Relaxed structures: Bi2Ti4O11

Biaxial strain was applied to Bi2Ti4O11 in the (001) plane. Positive strain is tensile. The atoms and the rest of the lattice relaxed, so that the only stress is the imposed one.

Bi2Ti4O11 (C2/m), relaxed in r2SCAN+SOC:
{"group": "C2/m", "cell": {"a": 14.737, "b": 3.777, "c": 10.184, "beta": 132.84}, "sites": [["Bi", "4i", 0.1104, 0.5, 0.8589], ["O", "2a", 0, 0, 0], ["O", "4i", 0.0634, 0, 0.668], ["O", "4i", 0.1256, 0, 0.3556], ["O", "4i", 0.1455, 0.5, 0.5712], ["O", "4i", 0.2005, 0.5, 0.2405], ["O", "4i", 0.2099, 0, 0.0507], ["Ti", "4i", 0.1195, 0, 0.5334], ["Ti", "4i", 0.1614, 0, 0.2188]]}

Bi2Ti4O11 (C2/m), -2% biaxial strain in the (001) plane, relaxed in HSE06:
{"group": "C2/m", "cell": {"a": 14.42, "b": 3.685, "c": 10.163, "beta": 131.59}, "sites": [["Bi", "4i", 0.1087, 0.5, 0.8566], ["O", "2a", 0, 0, 0], ["O", "4i", 0.0624, 0, 0.6654], ["O", "4i", 0.1208, 0, 0.3489], ["O", "4i", 0.1486, 0.5, 0.5737], ["O", "4i", 0.2017, 0.5, 0.2425], ["O", "4i", 0.2084, 0, 0.0493], ["Ti", "4i", 0.1189, 0, 0.5292], ["Ti", "4i", 0.1599, 0, 0.2139]]}

Bi2Ti4O11 (C2/m), -2% biaxial strain in the (001) plane, relaxed in PBEsol:
{"group": "C2/m", "cell": {"a": 14.381, "b": 3.69, "c": 10.161, "beta": 131.62}, "sites": [["Bi", "4i", 0.1065, 0.5, 0.8567], ["O", "2a", 0, 0, 0], ["O", "4i", 0.0631, 0, 0.6669], ["O", "4i", 0.1212, 0, 0.349], ["O", "4i", 0.1474, 0.5, 0.5729], ["O", "4i", 0.2016, 0.5, 0.2406], ["O", "4i", 0.2077, 0, 0.0491], ["Ti", "4i", 0.1187, 0, 0.529], ["Ti", "4i", 0.1611, 0, 0.2135]]}

Bi2Ti4O11 (C2/m), -2% biaxial strain in the (001) plane, relaxed in r2SCAN:
{"group": "C2/m", "cell": {"a": 14.43, "b": 3.701, "c": 10.179, "beta": 131.61}, "sites": [["Bi", "4i", 0.1076, 0.5, 0.857], ["O", "2a", 0, 0, 0], ["O", "4i", 0.0627, 0, 0.667], ["O", "4i", 0.123, 0, 0.3509], ["O", "4i", 0.147, 0.5, 0.5733], ["O", "4i", 0.2016, 0.5, 0.2409], ["O", "4i", 0.2086, 0, 0.0496], ["Ti", "4i", 0.1187, 0, 0.5289], ["Ti", "4i", 0.1609, 0, 0.2135]]}

Bi2Ti4O11 (C2/m), -1% biaxial strain in the (001) plane, relaxed in HSE06:
{"group": "C2/m", "cell": {"a": 14.568, "b": 3.722, "c": 10.157, "beta": 132.19}, "sites": [["Bi", "4i", 0.11, 0.5, 0.8579], ["O", "2a", 0, 0, 0], ["O", "4i", 0.0627, 0, 0.6661], ["O", "4i", 0.1222, 0, 0.3512], ["O", "4i", 0.1477, 0.5, 0.5728], ["O", "4i", 0.2012, 0.5, 0.2422], ["O", "4i", 0.2088, 0, 0.0494], ["Ti", "4i", 0.1192, 0, 0.5315], ["Ti", "4i", 0.1602, 0, 0.2163]]}

Bi2Ti4O11 (C2/m), -1% biaxial strain in the (001) plane, relaxed in PBEsol:
{"group": "C2/m", "cell": {"a": 14.528, "b": 3.728, "c": 10.146, "beta": 132.22}, "sites": [["Bi", "4i", 0.1078, 0.5, 0.8581], ["O", "2a", 0, 0, 0], ["O", "4i", 0.0632, 0, 0.6677], ["O", "4i", 0.123, 0, 0.3517], ["O", "4i", 0.1463, 0.5, 0.5718], ["O", "4i", 0.2009, 0.5, 0.2399], ["O", "4i", 0.2082, 0, 0.0496], ["Ti", "4i", 0.1189, 0, 0.5312], ["Ti", "4i", 0.1616, 0, 0.2159]]}

Bi2Ti4O11 (C2/m), -1% biaxial strain in the (001) plane, relaxed in r2SCAN:
{"group": "C2/m", "cell": {"a": 14.578, "b": 3.739, "c": 10.168, "beta": 132.2}, "sites": [["Bi", "4i", 0.1089, 0.5, 0.8584], ["O", "2a", 0, 0, 0], ["O", "4i", 0.063, 0, 0.6677], ["O", "4i", 0.1243, 0, 0.3531], ["O", "4i", 0.1462, 0.5, 0.5722], ["O", "4i", 0.201, 0.5, 0.2403], ["O", "4i", 0.209, 0, 0.0499], ["Ti", "4i", 0.1189, 0, 0.5311], ["Ti", "4i", 0.1614, 0, 0.216]]}

Bi2Ti4O11 (C2/m), +1% biaxial strain in the (001) plane, relaxed in HSE06:
{"group": "C2/m", "cell": {"a": 14.797, "b": 3.798, "c": 10.168, "beta": 133.16}, "sites": [["Bi", "4i", 0.1125, 0.5, 0.3644], ["O", "2a", 0, 0, 0], ["O", "4i", 0.0635, 0, 0.4597], ["O", "4i", 0.1242, 0, 0.8934], ["O", "4i", 0.1463, 0.5, 0.7219], ["O", "4i", 0.2004, 0.5, 0.159], ["O", "4i", 0.2095, 0, 0.3698], ["Ti", "4i", 0.1197, 0, 0.7035], ["Ti", "4i", 0.1609, 0, 0.1002]]}

Bi2Ti4O11 (C2/m), +1% biaxial strain in the (001) plane, relaxed in PBEsol:
{"group": "C2/m", "cell": {"a": 14.75, "b": 3.803, "c": 10.133, "beta": 133.11}, "sites": [["Bi", "4i", 0.1106, 0.5, 0.3603], ["O", "2a", 0, 0, 0], ["O", "4i", 0.0638, 0, 0.4584], ["O", "4i", 0.126, 0, 0.8957], ["O", "4i", 0.1444, 0.5, 0.7196], ["O", "4i", 0.2, 0.5, 0.1615], ["O", "4i", 0.2091, 0, 0.368], ["Ti", "4i", 0.1193, 0, 0.7035], ["Ti", "4i", 0.1627, 0, 0.1048]]}

Bi2Ti4O11 (C2/m), +1% biaxial strain in the (001) plane, relaxed in r2SCAN:
{"group": "C2/m", "cell": {"a": 14.802, "b": 3.814, "c": 10.166, "beta": 133.1}, "sites": [["Bi", "4i", 0.1116, 0.5, 0.3618], ["O", "2a", 0, 0, 0], ["O", "4i", 0.0637, 0, 0.4584], ["O", "4i", 0.1265, 0, 0.896], ["O", "4i", 0.1446, 0.5, 0.7196], ["O", "4i", 0.2002, 0.5, 0.161], ["O", "4i", 0.2099, 0, 0.3695], ["Ti", "4i", 0.1192, 0, 0.7034], ["Ti", "4i", 0.1622, 0, 0.1036]]}

Bi2Ti4O11 (C2/m), +2% biaxial strain in the (001) plane, relaxed in HSE06:
{"group": "C2/m", "cell": {"a": 14.669, "b": 3.835, "c": 10.189, "beta": 132.67}, "sites": [["Bi", "4i", 0.1138, 0.5, 0.3654], ["O", "2a", 0, 0, 0], ["O", "4i", 0.0641, 0, 0.4604], ["O", "4i", 0.125, 0, 0.8932], ["O", "4i", 0.1458, 0.5, 0.7218], ["O", "4i", 0.2001, 0.5, 0.1583], ["O", "4i", 0.2098, 0, 0.3709], ["Ti", "4i", 0.1199, 0, 0.7016], ["Ti", "4i", 0.1611, 0, 0.0978]]}

Bi2Ti4O11 (C2/m), +2% biaxial strain in the (001) plane, relaxed in PBEsol:
{"group": "C2/m", "cell": {"a": 14.609, "b": 3.841, "c": 10.136, "beta": 132.52}, "sites": [["Bi", "4i", 0.1119, 0.5, 0.3617], ["O", "2a", 0, 0, 0], ["O", "4i", 0.0642, 0, 0.4586], ["O", "4i", 0.1274, 0, 0.8963], ["O", "4i", 0.1435, 0.5, 0.7193], ["O", "4i", 0.1997, 0.5, 0.1614], ["O", "4i", 0.2095, 0, 0.3686], ["Ti", "4i", 0.1194, 0, 0.7022], ["Ti", "4i", 0.1632, 0, 0.1036]]}

Bi2Ti4O11 (C2/m), +2% biaxial strain in the (001) plane, relaxed in r2SCAN:
{"group": "C2/m", "cell": {"a": 14.666, "b": 3.852, "c": 10.175, "beta": 132.55}, "sites": [["Bi", "4i", 0.1129, 0.5, 0.3629], ["O", "2a", 0, 0, 0], ["O", "4i", 0.0641, 0, 0.4587], ["O", "4i", 0.1275, 0, 0.8963], ["O", "4i", 0.144, 0.5, 0.7195], ["O", "4i", 0.1999, 0.5, 0.1609], ["O", "4i", 0.2103, 0, 0.3704], ["Ti", "4i", 0.1193, 0, 0.7018], ["Ti", "4i", 0.1627, 0, 0.102]]}

Bi2Ti4O11 (C2/m), +2% biaxial strain in the (001) plane, relaxed in r2SCAN+SOC:
{"group": "C2/m", "cell": {"a": 14.689, "b": 3.852, "c": 10.201, "beta": 132.65}, "sites": [["Bi", "4i", 0.1129, 0.5, 0.3642], ["O", "2a", 0, 0, 0], ["O", "4i", 0.0643, 0, 0.4596], ["O", "4i", 0.1273, 0, 0.8957], ["O", "4i", 0.1443, 0.5, 0.7198], ["O", "4i", 0.1999, 0.5, 0.1598], ["O", "4i", 0.2107, 0, 0.3708], ["Ti", "4i", 0.1198, 0, 0.7023], ["Ti", "4i", 0.1622, 0, 0.1006]]}

Bi2Ti4O11 (C2/m), +2% biaxial strain in the (001) plane, other dimensions held, relaxed in HSE06:
{"group": "C2/m", "cell": {"a": 14.934, "b": 3.835, "c": 10.252, "beta": 133.06}, "sites": [["Bi", "4i", 0.1145, 0.5, 0.3708], ["O", "2a", 0, 0, 0], ["O", "4i", 0.0631, 0, 0.4611], ["O", "4i", 0.1234, 0, 0.892], ["O", "4i", 0.1482, 0.5, 0.7232], ["O", "4i", 0.2008, 0.5, 0.1564], ["O", "4i", 0.2083, 0, 0.3695], ["Ti", "4i", 0.1215, 0, 0.704], ["Ti", "4i", 0.1593, 0, 0.0963]]}

Bi2Ti4O11 (C2/m), +2% biaxial strain in the (001) plane, other dimensions held, relaxed in PBEsol:
{"group": "C2/m", "cell": {"a": 14.9, "b": 3.841, "c": 10.231, "beta": 133.1}, "sites": [["Bi", "4i", 0.1125, 0.5, 0.368], ["O", "2a", 0, 0, 0], ["O", "4i", 0.0633, 0, 0.4598], ["O", "4i", 0.1249, 0, 0.894], ["O", "4i", 0.1461, 0.5, 0.7208], ["O", "4i", 0.2004, 0.5, 0.1582], ["O", "4i", 0.2075, 0, 0.3666], ["Ti", "4i", 0.1211, 0, 0.705], ["Ti", "4i", 0.1611, 0, 0.1013]]}

Bi2Ti4O11 (C2/m), +2% biaxial strain in the (001) plane, other dimensions held, relaxed in r2SCAN:
{"group": "C2/m", "cell": {"a": 14.945, "b": 3.852, "c": 10.258, "beta": 133.06}, "sites": [["Bi", "4i", 0.1135, 0.5, 0.3686], ["O", "2a", 0, 0, 0], ["O", "4i", 0.0632, 0, 0.4598], ["O", "4i", 0.1254, 0, 0.8944], ["O", "4i", 0.1464, 0.5, 0.721], ["O", "4i", 0.2006, 0.5, 0.1582], ["O", "4i", 0.2086, 0, 0.3687], ["Ti", "4i", 0.1209, 0, 0.7044], ["Ti", "4i", 0.1607, 0, 0.1001]]}
